Relaxed structures: VSiC2

Films of VSiC2 with (11-20) faces were cut to different thicknesses. Each has the bulk's composition, and bare surfaces. Indices refer to the conventional cell of the ordered crystal (R3m). The in-plane lattice was held at the bulk's, and all atoms relaxed.

VSiC2 (R3m), relaxed in PBEsol (GPAW):
{"group": "R3m", "cell": {"a": 3.089, "c": 15.781}, "sites": [["C", "3a", 0, 0, 0.5039], ["C", "3a", 0, 0, 0.9964], ["Si", "3a", 0, 0, 0.6266], ["V", "3a", 0, 0, 0.1231]]}

The (11-20) surface of VSiC2 (R3m), 4.6 Å film, relaxed in PBEsol (GPAW):
12
Lattice="5.5543 -0.0006 0 -1.717 5.0667 0 0 0 16.0901" pbc="T T F"
C 2.726 0.039 6.455
C 4.622 2.539 6.515
V 2.901 1.899 6.677
Si -0.581 4.29 6.774
C 0.026 0.019 8.045
Si -0.068 1.867 8.045
C 1.696 2.628 8.045
V 1.935 4.546 8.045
Si -0.581 4.29 9.316
V 2.901 1.899 9.413
C 2.726 0.039 9.635
C 4.622 2.539 9.575

The (11-20) surface of VSiC2 (R3m), 6.2 Å film, relaxed in PBEsol (GPAW):
16
Lattice="5.5543 -0.0006 0 -1.717 5.0667 0 0 0 17.6351" pbc="T T F"
C 4.605 2.574 6.527
C 1.051 5.041 6.508
V 2.89 1.844 6.637
Si -0.572 4.311 6.803
C 0.044 0.033 8.042
Si -0.04 1.884 7.978
C 1.758 2.59 8
V 1.977 4.521 8.093
V 2.836 1.988 9.542
C 2.617 0.057 9.635
C -0.815 2.566 9.593
Si -0.899 4.417 9.657
Si 0.286 1.778 10.832
V 2.032 4.377 10.998
C 5.464 0.041 11.108
C 1.909 2.507 11.127

The (11-20) surface of VSiC2 (R3m), 7.7 Å film, relaxed in PBEsol (GPAW):
20
Lattice="5.5543 -0.0006 0 -1.717 5.0667 0 0 0 19.1801" pbc="T T F"
C 4.616 2.549 6.538
C 1.035 5.046 6.473
V 2.894 1.854 6.641
Si -0.574 4.291 6.801
C 0.047 0.033 8.037
Si -0.02 1.888 8.008
C 1.793 2.594 8.035
V 1.97 4.519 8.024
C 2.662 0.017 9.59
V 2.84 1.942 9.59
C -0.817 2.54 9.59
Si -0.844 4.416 9.59
C 0.047 0.033 11.143
C 1.793 2.594 11.145
Si -0.02 1.888 11.172
V 1.97 4.519 11.156
Si -0.574 4.291 12.379
V 2.894 1.854 12.54
C 4.616 2.549 12.642
C 1.035 5.046 12.707

The (11-20) surface of VSiC2 (R3m), 9.3 Å film, relaxed in PBEsol (GPAW):
24
Lattice="5.5543 -0.0006 0 -1.717 5.0667 0 0 0 20.7251" pbc="T T F"
C 4.622 2.553 6.537
C 1.052 5.05 6.47
V 2.9 1.858 6.63
Si -0.554 4.292 6.814
C 0.056 0.027 8.047
Si -0.03 1.879 8.009
C 1.776 2.592 8.015
V 1.979 4.517 8.031
V 2.828 1.93 9.531
C 2.691 0.002 9.619
C -0.83 2.543 9.593
Si -0.838 4.419 9.61
C 0.029 0.01 11.132
Si 0.021 1.886 11.115
C 1.832 2.536 11.106
V 1.97 4.464 11.194
C 2.635 0.059 12.71
V 2.837 1.984 12.694
C -0.803 2.56 12.678
Si -0.889 4.412 12.716
Si 0.305 1.758 13.911
V 2.041 4.392 14.095
C 5.481 0.02 14.188
C 1.91 2.517 14.255
